Relaxed structures: Y2PdAg

Biaxial strain was applied to Y2PdAg in the (110) plane. Positive strain is tensile. The atoms and the rest of the lattice relaxed, so that the only stress is the imposed one.

Y2PdAg (P4/mmm), relaxed in LDA (VASP):
{"group": "P4/mmm", "cell": {"a": 3.469, "c": 7.028}, "sites": [["Ag", "1d", 0.5, 0.5, 0.5], ["Pd", "1c", 0.5, 0.5, 0], ["Y", "2g", 0, 0, 0.2379]]}

Y2PdAg (P4/mmm), relaxed in optPBE-vdW (VASP):
{"group": "P4/mmm", "cell": {"a": 3.558, "c": 7.26}, "sites": [["Ag", "1d", 0.5, 0.5, 0.5], ["Pd", "1c", 0.5, 0.5, 0], ["Y", "2g", 0, 0, 0.2368]]}

Y2PdAg (P4/mmm), relaxed in HSE06 (our DFT code):
{"group": "P4/mmm", "cell": {"a": 3.553, "c": 7.244}, "sites": [["Ag", "1d", 0.5, 0.5, 0.5], ["Pd", "1c", 0.5, 0.5, 0], ["Y", "2g", 0, 0, 0.2408]]}

Y2PdAg (P4/mmm), relaxed in optB88-vdW (CP2K):
{"group": "P4/mmm", "cell": {"a": 3.543, "c": 7.242}, "sites": [["Ag", "1d", 0.5, 0.5, 0.5], ["Pd", "1c", 0.5, 0.5, 0], ["Y", "2g", 0, 0, 0.2363]]}

Y2PdAg (P4/mmm), -2% biaxial strain in the (110) plane, relaxed in r2SCAN (our DFT code):
{"group": "Cmmm", "cell": {"a": 4.915, "b": 5.12, "c": 7.047}, "sites": [["Ag", "2c", 0, 0.5, 0.5], ["Pd", "2b", 0, 0.5, 0], ["Y", "4k", 0, 0, 0.2379]]}

Y2PdAg (P4/mmm), -2% biaxial strain in the (110) plane, relaxed in PBEsol (our DFT code):
{"group": "Cmmm", "cell": {"a": 4.857, "b": 5.06, "c": 6.98}, "sites": [["Ag", "2c", 0, 0.5, 0.5], ["Pd", "2b", 0, 0.5, 0], ["Y", "4k", 0, 0, 0.2383]]}

Y2PdAg (P4/mmm), -2% biaxial strain in the (110) plane, relaxed in LDA (VASP):
{"group": "Cmmm", "cell": {"a": 4.808, "b": 5.012, "c": 6.887}, "sites": [["Ag", "2c", 0, 0.5, 0.5], ["Pd", "2b", 0, 0.5, 0], ["Y", "4k", 0, 0, 0.2388]]}

Y2PdAg (P4/mmm), -2% biaxial strain in the (110) plane, relaxed in optPBE-vdW (VASP):
{"group": "Cmmm", "cell": {"a": 4.931, "b": 5.137, "c": 7.114}, "sites": [["Ag", "2c", 0, 0.5, 0.5], ["Pd", "2b", 0, 0.5, 0], ["Y", "4k", 0, 0, 0.238]]}

Y2PdAg (P4/mmm), -2% biaxial strain in the (110) plane, relaxed in r2SCAN+SOC (our DFT code):
{"group": "Cmmm", "cell": {"a": 4.916, "b": 5.12, "c": 7.043}, "sites": [["Ag", "2c", 0, 0.5, 0.5], ["Pd", "2b", 0, 0.5, 0], ["Y", "4k", 0, 0, 0.2381]]}

Y2PdAg (P4/mmm), -2% biaxial strain in the (110) plane, relaxed in HSE06 (our DFT code):
{"group": "Cmmm", "cell": {"a": 4.924, "b": 5.12, "c": 7.099}, "sites": [["Ag", "2c", 0, 0.5, 0.5], ["Pd", "2b", 0, 0.5, 0], ["Y", "4k", 0, 0, 0.241]]}

Y2PdAg (P4/mmm), -2% biaxial strain in the (110) plane, relaxed in optB88-vdW (CP2K):
{"group": "Cmmm", "cell": {"a": 4.911, "b": 5.117, "c": 7.097}, "sites": [["Ag", "2c", 0, 0.5, 0.5], ["Pd", "2b", 0, 0.5, 0], ["Y", "4k", 0, 0, 0.2375]]}

Y2PdAg (P4/mmm), -1% biaxial strain in the (110) plane, relaxed in r2SCAN (our DFT code):
{"group": "Cmmm", "cell": {"a": 4.966, "b": 5.068, "c": 7.119}, "sites": [["Ag", "2c", 0, 0.5, 0.5], ["Pd", "2b", 0, 0.5, 0], ["Y", "4k", 0, 0, 0.2374]]}

Y2PdAg (P4/mmm), -1% biaxial strain in the (110) plane, relaxed in PBEsol (our DFT code):
{"group": "Cmmm", "cell": {"a": 4.907, "b": 5.006, "c": 7.051}, "sites": [["Ag", "2c", 0, 0.5, 0.5], ["Pd", "2b", 0, 0.5, 0], ["Y", "4k", 0, 0, 0.2378]]}

Y2PdAg (P4/mmm), -1% biaxial strain in the (110) plane, relaxed in LDA (VASP):
{"group": "Cmmm", "cell": {"a": 4.857, "b": 4.957, "c": 6.958}, "sites": [["Ag", "2c", 0, 0.5, 0.5], ["Pd", "2b", 0, 0.5, 0], ["Y", "4k", 0, 0, 0.2384]]}

Y2PdAg (P4/mmm), -1% biaxial strain in the (110) plane, relaxed in optPBE-vdW (VASP):
{"group": "Cmmm", "cell": {"a": 4.981, "b": 5.082, "c": 7.187}, "sites": [["Ag", "2c", 0, 0.5, 0.5], ["Pd", "2b", 0, 0.5, 0], ["Y", "4k", 0, 0, 0.2374]]}

Y2PdAg (P4/mmm), -1% biaxial strain in the (110) plane, relaxed in r2SCAN+SOC (our DFT code):
{"group": "Cmmm", "cell": {"a": 4.966, "b": 5.068, "c": 7.115}, "sites": [["Ag", "2c", 0, 0.5, 0.5], ["Pd", "2b", 0, 0.5, 0], ["Y", "4k", 0, 0, 0.2376]]}

Y2PdAg (P4/mmm), -1% biaxial strain in the (110) plane, relaxed in HSE06 (our DFT code):
{"group": "Cmmm", "cell": {"a": 4.974, "b": 5.068, "c": 7.171}, "sites": [["Ag", "2c", 0, 0.5, 0.5], ["Pd", "2b", 0, 0.5, 0], ["Y", "4k", 0, 0, 0.241]]}

Y2PdAg (P4/mmm), -1% biaxial strain in the (110) plane, relaxed in optB88-vdW (CP2K):
{"group": "Cmmm", "cell": {"a": 4.961, "b": 5.062, "c": 7.17}, "sites": [["Ag", "2c", 0, 0.5, 0.5], ["Pd", "2b", 0, 0.5, 0], ["Y", "4k", 0, 0, 0.2369]]}

Y2PdAg (P4/mmm), +1% biaxial strain in the (110) plane, relaxed in r2SCAN (our DFT code):
{"group": "Cmmm", "cell": {"a": 4.966, "b": 5.066, "c": 7.263}, "sites": [["Ag", "2c", 0, 0.5, 0.5], ["Pd", "2b", 0, 0.5, 0], ["Y", "4k", 0, 0, 0.2363]]}

Y2PdAg (P4/mmm), +1% biaxial strain in the (110) plane, relaxed in PBEsol (our DFT code):
{"group": "Cmmm", "cell": {"a": 4.909, "b": 5.006, "c": 7.194}, "sites": [["Ag", "2c", 0, 0.5, 0.5], ["Pd", "2b", 0, 0.5, 0], ["Y", "4k", 0, 0, 0.2367]]}

Y2PdAg (P4/mmm), +1% biaxial strain in the (110) plane, relaxed in LDA (VASP):
{"group": "Cmmm", "cell": {"a": 4.858, "b": 4.955, "c": 7.098}, "sites": [["Ag", "2c", 0, 0.5, 0.5], ["Pd", "2b", 0, 0.5, 0], ["Y", "4k", 0, 0, 0.2374]]}

Y2PdAg (P4/mmm), +1% biaxial strain in the (110) plane, relaxed in optPBE-vdW (VASP):
{"group": "Cmmm", "cell": {"a": 4.984, "b": 5.082, "c": 7.332}, "sites": [["Ag", "2c", 0, 0.5, 0.5], ["Pd", "2b", 0, 0.5, 0], ["Y", "4k", 0, 0, 0.2362]]}

Y2PdAg (P4/mmm), +1% biaxial strain in the (110) plane, relaxed in r2SCAN+SOC (our DFT code):
{"group": "Cmmm", "cell": {"a": 4.967, "b": 5.066, "c": 7.259}, "sites": [["Ag", "2c", 0, 0.5, 0.5], ["Pd", "2b", 0, 0.5, 0], ["Y", "4k", 0, 0, 0.2365]]}

Y2PdAg (P4/mmm), +1% biaxial strain in the (110) plane, relaxed in HSE06 (our DFT code):
{"group": "Cmmm", "cell": {"a": 4.98, "b": 5.075, "c": 7.316}, "sites": [["Ag", "2c", 0, 0.5, 0.5], ["Pd", "2b", 0, 0.5, 0], ["Y", "4k", 0, 0, 0.2405]]}

Y2PdAg (P4/mmm), +1% biaxial strain in the (110) plane, relaxed in optB88-vdW (CP2K):
{"group": "Cmmm", "cell": {"a": 4.963, "b": 5.061, "c": 7.315}, "sites": [["Ag", "2c", 0, 0.5, 0.5], ["Pd", "2b", 0, 0.5, 0], ["Y", "4k", 0, 0, 0.2357]]}

Y2PdAg (P4/mmm), +2% biaxial strain in the (110) plane, relaxed in r2SCAN (our DFT code):
{"group": "Cmmm", "cell": {"a": 4.917, "b": 5.116, "c": 7.335}, "sites": [["Ag", "2c", 0, 0.5, 0.5], ["Pd", "2b", 0, 0.5, 0], ["Y", "4k", 0, 0, 0.2357]]}

Y2PdAg (P4/mmm), +2% biaxial strain in the (110) plane, relaxed in PBEsol (our DFT code):
{"group": "Cmmm", "cell": {"a": 4.861, "b": 5.055, "c": 7.265}, "sites": [["Ag", "2c", 0, 0.5, 0.5], ["Pd", "2b", 0, 0.5, 0], ["Y", "4k", 0, 0, 0.2362]]}

Y2PdAg (P4/mmm), +2% biaxial strain in the (110) plane, relaxed in LDA (VASP):
{"group": "Cmmm", "cell": {"a": 4.809, "b": 5.004, "c": 7.168}, "sites": [["Ag", "2c", 0, 0.5, 0.5], ["Pd", "2b", 0, 0.5, 0], ["Y", "4k", 0, 0, 0.2368]]}

Y2PdAg (P4/mmm), +2% biaxial strain in the (110) plane, relaxed in optPBE-vdW (VASP):
{"group": "Cmmm", "cell": {"a": 4.936, "b": 5.132, "c": 7.405}, "sites": [["Ag", "2c", 0, 0.5, 0.5], ["Pd", "2b", 0, 0.5, 0], ["Y", "4k", 0, 0, 0.2356]]}

Y2PdAg (P4/mmm), +2% biaxial strain in the (110) plane, relaxed in r2SCAN+SOC (our DFT code):
{"group": "Cmmm", "cell": {"a": 4.918, "b": 5.117, "c": 7.331}, "sites": [["Ag", "2c", 0, 0.5, 0.5], ["Pd", "2b", 0, 0.5, 0], ["Y", "4k", 0, 0, 0.2359]]}

Y2PdAg (P4/mmm), +2% biaxial strain in the (110) plane, relaxed in HSE06 (our DFT code):
{"group": "Cmmm", "cell": {"a": 4.935, "b": 5.125, "c": 7.389}, "sites": [["Ag", "2c", 0, 0.5, 0.5], ["Pd", "2b", 0, 0.5, 0], ["Y", "4k", 0, 0, 0.2399]]}

Y2PdAg (P4/mmm), +2% biaxial strain in the (110) plane, relaxed in optB88-vdW (CP2K):
{"group": "Cmmm", "cell": {"a": 4.914, "b": 5.111, "c": 7.387}, "sites": [["Ag", "2c", 0, 0.5, 0.5], ["Pd", "2b", 0, 0.5, 0], ["Y", "4k", 0, 0, 0.235]]}

Y2PdAg (P4/mmm), +2% biaxial strain in the (110) plane, other dimensions held, relaxed in r2SCAN (our DFT code):
{"group": "Cmmm", "cell": {"a": 5.016, "b": 5.116, "c": 7.335}, "sites": [["Ag", "2c", 0, 0.5, 0.5], ["Pd", "2b", 0, 0.5, 0], ["Y", "4k", 0, 0, 0.2355]]}

Y2PdAg (P4/mmm), +2% biaxial strain in the (110) plane, other dimensions held, relaxed in PBEsol (our DFT code):
{"group": "Cmmm", "cell": {"a": 4.956, "b": 5.055, "c": 7.265}, "sites": [["Ag", "2c", 0, 0.5, 0.5], ["Pd", "2b", 0, 0.5, 0], ["Y", "4k", 0, 0, 0.2359]]}

Y2PdAg (P4/mmm), +2% biaxial strain in the (110) plane, other dimensions held, relaxed in LDA (VASP):
{"group": "Cmmm", "cell": {"a": 4.906, "b": 5.004, "c": 7.168}, "sites": [["Ag", "2c", 0, 0.5, 0.5], ["Pd", "2b", 0, 0.5, 0], ["Y", "4k", 0, 0, 0.2366]]}

Y2PdAg (P4/mmm), +2% biaxial strain in the (110) plane, other dimensions held, relaxed in optPBE-vdW (VASP):
{"group": "Cmmm", "cell": {"a": 5.031, "b": 5.132, "c": 7.405}, "sites": [["Ag", "2c", 0, 0.5, 0.5], ["Pd", "2b", 0, 0.5, 0], ["Y", "4k", 0, 0, 0.2353]]}

Y2PdAg (P4/mmm), +2% biaxial strain in the (110) plane, other dimensions held, relaxed in r2SCAN+SOC (our DFT code):
{"group": "Cmmm", "cell": {"a": 5.016, "b": 5.117, "c": 7.331}, "sites": [["Ag", "2c", 0, 0.5, 0.5], ["Pd", "2b", 0, 0.5, 0], ["Y", "4k", 0, 0, 0.2357]]}

Y2PdAg (P4/mmm), +2% biaxial strain in the (110) plane, other dimensions held, relaxed in HSE06 (our DFT code):
{"group": "Cmmm", "cell": {"a": 5.025, "b": 5.125, "c": 7.389}, "sites": [["Ag", "2c", 0, 0.5, 0.5], ["Pd", "2b", 0, 0.5, 0], ["Y", "4k", 0, 0, 0.2397]]}

Y2PdAg (P4/mmm), +2% biaxial strain in the (110) plane, other dimensions held, relaxed in optB88-vdW (CP2K):
{"group": "Cmmm", "cell": {"a": 5.011, "b": 5.111, "c": 7.387}, "sites": [["Ag", "2c", 0, 0.5, 0.5], ["Pd", "2b", 0, 0.5, 0], ["Y", "4k", 0, 0, 0.2346]]}
